Relaxed structures: Cs2RbAsF6

In Cs2RbAsF6, every Cs atom was replaced by Na, K or Tl. Each began in the structure of Cs2RbAsF6, and the atoms and the lattice relaxed within its symmetry.

Cs2RbAsF6 (Fm-3m), relaxed in HSE06 (VASP):
{"group": "Fm-3m", "cell": {"a": 9.497}, "sites": [["As", "4b", 0, 0, 0.5], ["Cs", "8c", 0.25, 0.25, 0.25], ["F", "24e", 0, 0, 0.2837], ["Rb", "4a", 0, 0, 0]]}

Cs2RbAsF6 (Fm-3m), relaxed in LDA (GPAW):
{"group": "Fm-3m", "cell": {"a": 9.159}, "sites": [["As", "4b", 0, 0, 0.5], ["Cs", "8c", 0.25, 0.25, 0.25], ["F", "24e", 0, 0, 0.2784], ["Rb", "4a", 0, 0, 0]]}

Cs2RbAsF6 (Fm-3m), relaxed in MS-PBEl (VASP):
{"group": "Fm-3m", "cell": {"a": 9.668}, "sites": [["As", "4b", 0, 0, 0.5], ["Cs", "8c", 0.25, 0.25, 0.25], ["F", "24e", 0, 0, 0.2848], ["Rb", "4a", 0, 0, 0]]}

Cs2RbAsF6 (Fm-3m), relaxed in LAK (VASP):
{"group": "Fm-3m", "cell": {"a": 9.412}, "sites": [["As", "4b", 0, 0, 0.5], ["Cs", "8c", 0.25, 0.25, 0.25], ["F", "24e", 0, 0, 0.2802], ["Rb", "4a", 0, 0, 0]]}

Na2RbAsF6 (Fm-3m), unstable to distortion according to a learned potential, relaxed in HSE06 (VASP):
{"group": "Fm-3m", "cell": {"a": 9.244}, "sites": [["As", "4b", 0, 0, 0.5], ["F", "24e", 0, 0, 0.2801], ["Na", "8c", 0.25, 0.25, 0.25], ["Rb", "4a", 0, 0, 0]]}

Na2RbAsF6 (Fm-3m), unstable to distortion according to a learned potential, relaxed in PBEsol (VASP):
{"group": "Fm-3m", "cell": {"a": 9.186}, "sites": [["As", "4b", 0, 0, 0.5], ["F", "24e", 0, 0, 0.2785], ["Na", "8c", 0.25, 0.25, 0.25], ["Rb", "4a", 0, 0, 0]]}

Na2RbAsF6 (Fm-3m), unstable to distortion according to a learned potential, relaxed in r2SCAN (VASP):
{"group": "Fm-3m", "cell": {"a": 9.205}, "sites": [["As", "4b", 0, 0, 0.5], ["F", "24e", 0, 0, 0.279], ["Na", "8c", 0.25, 0.25, 0.25], ["Rb", "4a", 0, 0, 0]]}

Na2RbAsF6 (Fm-3m), unstable to distortion according to a learned potential, relaxed in LDA (GPAW):
{"group": "Fm-3m", "cell": {"a": 9.003}, "sites": [["As", "4b", 0, 0, 0.5], ["F", "24e", 0, 0, 0.2768], ["Na", "8c", 0.25, 0.25, 0.25], ["Rb", "4a", 0, 0, 0]]}

Na2RbAsF6 (Fm-3m), unstable to distortion according to a learned potential, relaxed in MS-PBEl (VASP):
{"group": "Fm-3m", "cell": {"a": 9.366}, "sites": [["As", "4b", 0, 0, 0.5], ["F", "24e", 0, 0, 0.2805], ["Na", "8c", 0.25, 0.25, 0.25], ["Rb", "4a", 0, 0, 0]]}

Na2RbAsF6 (Fm-3m), unstable to distortion according to a learned potential, relaxed in LAK (VASP):
{"group": "Fm-3m", "cell": {"a": 9.234}, "sites": [["As", "4b", 0, 0, 0.5], ["F", "24e", 0, 0, 0.2782], ["Na", "8c", 0.25, 0.25, 0.25], ["Rb", "4a", 0, 0, 0]]}

K2RbAsF6 (Fm-3m), unstable to distortion according to a learned potential, relaxed in HSE06 (VASP):
{"group": "Fm-3m", "cell": {"a": 9.314}, "sites": [["As", "4b", 0, 0, 0.5], ["F", "24e", 0, 0, 0.281], ["K", "8c", 0.25, 0.25, 0.25], ["Rb", "4a", 0, 0, 0]]}

K2RbAsF6 (Fm-3m), unstable to distortion according to a learned potential, relaxed in PBEsol (VASP):
{"group": "Fm-3m", "cell": {"a": 9.247}, "sites": [["As", "4b", 0, 0, 0.5], ["F", "24e", 0, 0, 0.2791], ["K", "8c", 0.25, 0.25, 0.25], ["Rb", "4a", 0, 0, 0]]}

K2RbAsF6 (Fm-3m), unstable to distortion according to a learned potential, relaxed in r2SCAN (VASP):
{"group": "Fm-3m", "cell": {"a": 9.255}, "sites": [["As", "4b", 0, 0, 0.5], ["F", "24e", 0, 0, 0.2795], ["K", "8c", 0.25, 0.25, 0.25], ["Rb", "4a", 0, 0, 0]]}

K2RbAsF6 (Fm-3m), unstable to distortion according to a learned potential, relaxed in LDA (GPAW):
{"group": "Fm-3m", "cell": {"a": 9.032}, "sites": [["As", "4b", 0, 0, 0.5], ["F", "24e", 0, 0, 0.2769], ["K", "8c", 0.25, 0.25, 0.25], ["Rb", "4a", 0, 0, 0]]}

K2RbAsF6 (Fm-3m), unstable to distortion according to a learned potential, relaxed in MS-PBEl (VASP):
{"group": "Fm-3m", "cell": {"a": 9.457}, "sites": [["As", "4b", 0, 0, 0.5], ["F", "24e", 0, 0, 0.2816], ["K", "8c", 0.25, 0.25, 0.25], ["Rb", "4a", 0, 0, 0]]}

K2RbAsF6 (Fm-3m), unstable to distortion according to a learned potential, relaxed in LAK (VASP):
{"group": "Fm-3m", "cell": {"a": 9.252}, "sites": [["As", "4b", 0, 0, 0.5], ["F", "24e", 0, 0, 0.2782], ["K", "8c", 0.25, 0.25, 0.25], ["Rb", "4a", 0, 0, 0]]}

Tl2RbAsF6 (Fm-3m), unstable to distortion according to a learned potential, relaxed in PBEsol (VASP):
{"group": "Fm-3m", "cell": {"a": 9.249}, "sites": [["As", "4b", 0, 0, 0.5], ["F", "24e", 0, 0, 0.2792], ["Rb", "4a", 0, 0, 0], ["Tl", "8c", 0.25, 0.25, 0.25]]}

Tl2RbAsF6 (Fm-3m), unstable to distortion according to a learned potential, relaxed in r2SCAN (VASP):
{"group": "Fm-3m", "cell": {"a": 9.273}, "sites": [["As", "4b", 0, 0, 0.5], ["F", "24e", 0, 0, 0.2799], ["Rb", "4a", 0, 0, 0], ["Tl", "8c", 0.25, 0.25, 0.25]]}

Tl2RbAsF6 (Fm-3m), unstable to distortion according to a learned potential, relaxed in LDA (GPAW):
{"group": "Fm-3m", "cell": {"a": 9.033}, "sites": [["As", "4b", 0, 0, 0.5], ["F", "24e", 0, 0, 0.277], ["Rb", "4a", 0, 0, 0], ["Tl", "8c", 0.25, 0.25, 0.25]]}

Tl2RbAsF6 (Fm-3m), unstable to distortion according to a learned potential, relaxed in MS-PBEl (VASP):
{"group": "Fm-3m", "cell": {"a": 9.5}, "sites": [["As", "4b", 0, 0, 0.5], ["F", "24e", 0, 0, 0.2825], ["Rb", "4a", 0, 0, 0], ["Tl", "8c", 0.25, 0.25, 0.25]]}

Tl2RbAsF6 (Fm-3m), unstable to distortion according to a learned potential, relaxed in LAK (VASP):
{"group": "Fm-3m", "cell": {"a": 9.3}, "sites": [["As", "4b", 0, 0, 0.5], ["F", "24e", 0, 0, 0.2789], ["Rb", "4a", 0, 0, 0], ["Tl", "8c", 0.25, 0.25, 0.25]]}

Tl2RbAsF6 (Fm-3m), held on the lattice of Cs2RbAsF6, relaxed in HSE06 (VASP):
{"group": "Fm-3m", "cell": {"a": 9.498}, "sites": [["As", "4b", 0, 0, 0.5], ["F", "24e", 0, 0, 0.2838], ["Rb", "4a", 0, 0, 0], ["Tl", "8c", 0.25, 0.25, 0.25]]}

Tl2RbAsF6 (Fm-3m), held on the lattice of Cs2RbAsF6, relaxed in PBEsol (VASP):
{"group": "Fm-3m", "cell": {"a": 9.388}, "sites": [["As", "4b", 0, 0, 0.5], ["F", "24e", 0, 0, 0.2812], ["Rb", "4a", 0, 0, 0], ["Tl", "8c", 0.25, 0.25, 0.25]]}

Tl2RbAsF6 (Fm-3m), held on the lattice of Cs2RbAsF6, relaxed in r2SCAN (VASP):
{"group": "Fm-3m", "cell": {"a": 9.421}, "sites": [["As", "4b", 0, 0, 0.5], ["F", "24e", 0, 0, 0.2819], ["Rb", "4a", 0, 0, 0], ["Tl", "8c", 0.25, 0.25, 0.25]]}

Tl2RbAsF6 (Fm-3m), held on the lattice of Cs2RbAsF6, relaxed in LDA (GPAW):
{"group": "Fm-3m", "cell": {"a": 9.159}, "sites": [["As", "4b", 0, 0, 0.5], ["F", "24e", 0, 0, 0.2786], ["Rb", "4a", 0, 0, 0], ["Tl", "8c", 0.25, 0.25, 0.25]]}

Tl2RbAsF6 (Fm-3m), held on the lattice of Cs2RbAsF6, relaxed in MS-PBEl (VASP):
{"group": "Fm-3m", "cell": {"a": 9.669}, "sites": [["As", "4b", 0, 0, 0.5], ["F", "24e", 0, 0, 0.285], ["Rb", "4a", 0, 0, 0], ["Tl", "8c", 0.25, 0.25, 0.25]]}

Tl2RbAsF6 (Fm-3m), held on the lattice of Cs2RbAsF6, relaxed in LAK (VASP):
{"group": "Fm-3m", "cell": {"a": 9.411}, "sites": [["As", "4b", 0, 0, 0.5], ["F", "24e", 0, 0, 0.2803], ["Rb", "4a", 0, 0, 0], ["Tl", "8c", 0.25, 0.25, 0.25]]}
